Relaxed structures: InB4N4P

One point defect at a time was put into InB4N4P: B vacancy (site 1 of 4); P vacancy; N-on-P antisite. The perfect cell has 40 atoms. Its lattice was held, and the atoms relaxed.

InB4N4P (R3m), relaxed in r2SCAN:
{"group": "R3m", "cell": {"a": 2.876, "c": 36.776}, "sites": [["B", "3a", 0, 0, 0.0083], ["B", "3a", 0, 0, 0.1968], ["B", "3a", 0, 0, 0.3975], ["B", "3a", 0, 0, 0.7875], ["In", "3a", 0, 0, 0.6034], ["N", "3a", 0, 0, 0.3567], ["N", "3a", 0, 0, 0.5426], ["N", "3a", 0, 0, 0.7456], ["N", "3a", 0, 0, 0.9684], ["P", "3a", 0, 0, 0.1432]]}

InB4N4P (R3m), relaxed in PBEsol:
{"group": "R3m", "cell": {"a": 2.858, "c": 36.821}, "sites": [["B", "3a", 0, 0, 0.0086], ["B", "3a", 0, 0, 0.197], ["B", "3a", 0, 0, 0.3976], ["B", "3a", 0, 0, 0.7872], ["In", "3a", 0, 0, 0.6032], ["N", "3a", 0, 0, 0.3567], ["N", "3a", 0, 0, 0.5423], ["N", "3a", 0, 0, 0.7455], ["N", "3a", 0, 0, 0.9687], ["P", "3a", 0, 0, 0.1433]]}

A neutral B vacancy (site 1 of 4) in InB4N4P (R3m), 40-atom cell, relaxed in r2SCAN:
39
Lattice="2.8764 4.982 0 2.8764 -4.982 0 -2.8764 1.6607 -12.2585" pbc="T T T"
N 0.002 1.677 -11.232
N 1.381 -0.891 -11.031
N 1.501 4.091 -11.031
In -1.521 0.91 -10.04
In 1.526 0.91 -10.04
In 0.002 3.28 -9.839
In 0.002 -1.765 -9.701
N 0.002 -1.647 -7.582
N -1.409 0.804 -7.648
N 1.414 0.804 -7.648
N 0.002 3.331 -7.616
B 1.465 -2.504 -7.191
B 0.002 0.013 -7.192
B 2.879 -0.007 -7.202
B 1.416 2.478 -7.191
P 1.459 -2.482 -5.244
P 0.002 -0.009 -5.222
P 2.879 0.011 -5.228
P 1.422 2.5 -5.244
B 2.879 1.689 -4.468
B 1.451 -0.826 -4.402
B 0.002 1.649 -4.424
B 1.43 4.157 -4.402
N 2.879 -3.333 -2.883
N 2.879 1.747 -2.937
N 1.442 -0.833 -2.843
N 4.316 -0.833 -2.843
B 2.879 3.368 -2.487
B 2.879 -1.779 -2.288
B 1.451 0.924 -2.34
B 4.307 0.924 -2.34
N 1.627 1.072 -0.879
N 4.13 1.072 -0.879
N 2.879 3.552 -0.94
N 2.879 -1.965 -0.824
B 2.879 0.568 -0.264
B 1.807 -2.767 -0.175
B 3.951 -2.767 -0.175
N 2.879 4.415 -0.2

A neutral B vacancy (site 1 of 4) in InB4N4P (R3m), 40-atom cell, relaxed in PBEsol:
39
Lattice="2.8584 4.9509 0 2.8584 -4.9509 0 -2.8584 1.6503 -12.2736" pbc="T T T"
N 0.002 1.668 -11.212
N 1.372 -0.887 -11.065
N 1.491 4.064 -11.065
In -1.523 0.902 -10.042
In 1.528 0.902 -10.042
In 0.002 3.283 -9.844
In 0.002 -1.726 -9.715
N 0.002 -1.626 -7.58
N -1.402 0.813 -7.65
N 1.407 0.813 -7.65
N 0.002 3.315 -7.613
B 1.453 -2.48 -7.206
B 0.002 0.019 -7.209
B 2.861 0.004 -7.223
B 1.41 2.47 -7.206
P 1.45 -2.465 -5.254
P 1.413 2.486 -5.254
P 0.002 -0.007 -5.237
P 2.861 0.014 -5.244
B 2.861 1.679 -4.456
B 1.442 -0.817 -4.397
B 0.002 1.639 -4.417
B 1.421 4.134 -4.397
N 2.861 -3.319 -2.884
N 2.861 1.726 -2.93
N 1.437 -0.823 -2.846
N 4.284 -0.823 -2.846
B 2.861 3.339 -2.468
B 1.44 0.893 -2.351
B 4.282 0.893 -2.351
B 2.861 -1.745 -2.307
N 1.607 1.029 -0.881
N 4.115 1.029 -0.881
N 2.861 3.505 -0.928
N 2.861 -1.923 -0.839
B 2.861 0.505 -0.266
B 1.785 -2.745 -0.194
B 3.937 -2.745 -0.194
N 2.861 4.41 -0.211

A neutral P vacancy in InB4N4P (R3m), 40-atom cell, relaxed in r2SCAN:
{"group": "R3m", "cell": {"a": 5.753, "c": 36.776}, "sites": [["B", "3a", 0, 0, 0.0092], ["B", "3a", 0, 0, 0.2023], ["B", "3a", 0, 0, 0.3974], ["B", "3a", 0, 0, 0.7875], ["B", "9b", 0.0018, 0.5009, 0.3977], ["B", "9b", 0.0103, 0.5051, 0.1956], ["B", "9b", 0.1667, 0.3334, 0.12], ["B", "9b", 0.1681, 0.3361, 0.3418], ["In", "3a", 0, 0, 0.6031], ["In", "9b", 0.0042, 0.5021, 0.604], ["N", "3a", 0, 0, 0.3571], ["N", "3a", 0, 0, 0.5413], ["N", "3a", 0, 0, 0.7457], ["N", "3a", 0, 0, 0.97], ["N", "9b", 0.0017, 0.5008, 0.3571], ["N", "9b", 0.0055, 0.5028, 0.746], ["N", "9b", 0.1669, 0.3338, 0.3021], ["N", "9b", 0.175, 0.3501, 0.874], ["P", "9b", 0.169, 0.338, 0.476]]}

A neutral P vacancy in InB4N4P (R3m), 40-atom cell, relaxed in PBEsol:
{"group": "R3m", "cell": {"a": 5.717, "c": 36.821}, "sites": [["B", "3a", 0, 0, 0.0094], ["B", "3a", 0, 0, 0.2018], ["B", "3a", 0, 0, 0.3983], ["B", "3a", 0, 0, 0.7869], ["B", "9b", 0.0072, 0.5036, 0.1955], ["B", "9b", 0.0224, 0.5112, 0.787], ["B", "9b", 0.1668, 0.3335, 0.7312], ["B", "9b", 0.1676, 0.3353, 0.3424], ["In", "3a", 0, 0, 0.6026], ["In", "9b", 0.0023, 0.5011, 0.6036], ["N", "3a", 0, 0, 0.3576], ["N", "3a", 0, 0, 0.5408], ["N", "3a", 0, 0, 0.7455], ["N", "3a", 0, 0, 0.9701], ["N", "9b", 0.001, 0.5005, 0.3572], ["N", "9b", 0.0072, 0.5036, 0.7461], ["N", "9b", 0.1673, 0.3346, 0.3026], ["N", "9b", 0.174, 0.348, 0.8731], ["P", "9b", 0.168, 0.3359, 0.4759]]}

A neutral N-on-P antisite in InB4N4P (R3m), 40-atom cell, relaxed in r2SCAN:
{"group": "R3m", "cell": {"a": 5.753, "c": 36.776}, "sites": [["B", "3a", 0, 0, 0.0082], ["B", "3a", 0, 0, 0.1909], ["B", "3a", 0, 0, 0.3995], ["B", "3a", 0, 0, 0.7874], ["B", "9b", 0.0004, 0.5002, 0.0088], ["B", "9b", 0.0346, 0.5173, 0.7902], ["B", "9b", 0.1676, 0.3352, 0.529], ["B", "9b", 0.1689, 0.3378, 0.7316], ["In", "3a", 0, 0, 0.6037], ["In", "9b", 0.1675, 0.335, 0.9358], ["N", "3a", 0, 0, 0.1413], ["N", "3a", 0, 0, 0.3582], ["N", "3a", 0, 0, 0.5421], ["N", "3a", 0, 0, 0.7459], ["N", "3a", 0, 0, 0.9678], ["N", "9b", 0.0026, 0.5013, 0.9686], ["N", "9b", 0.0104, 0.5052, 0.7475], ["N", "9b", 0.1675, 0.3349, 0.6904], ["N", "9b", 0.168, 0.3361, 0.8735], ["P", "9b", 0.1668, 0.3336, 0.4764]]}

A neutral N-on-P antisite in InB4N4P (R3m), 40-atom cell, relaxed in PBEsol:
{"group": "R3m", "cell": {"a": 5.717, "c": 36.821}, "sites": [["B", "3a", 0, 0, 0.0085], ["B", "3a", 0, 0, 0.1913], ["B", "3a", 0, 0, 0.3998], ["B", "3a", 0, 0, 0.787], ["B", "9b", 0.0006, 0.5003, 0.0091], ["B", "9b", 0.0364, 0.5182, 0.7899], ["B", "9b", 0.1673, 0.3347, 0.5292], ["B", "9b", 0.1686, 0.3373, 0.7317], ["In", "3a", 0, 0, 0.6036], ["In", "9b", 0.1674, 0.3349, 0.9357], ["N", "3a", 0, 0, 0.1407], ["N", "3a", 0, 0, 0.3583], ["N", "3a", 0, 0, 0.5417], ["N", "3a", 0, 0, 0.7457], ["N", "3a", 0, 0, 0.9682], ["N", "9b", 0.0026, 0.5013, 0.969], ["N", "9b", 0.0094, 0.5047, 0.7473], ["N", "9b", 0.1674, 0.3348, 0.6905], ["N", "9b", 0.1683, 0.3365, 0.8729], ["P", "9b", 0.0007, 0.5003, 0.1432]]}
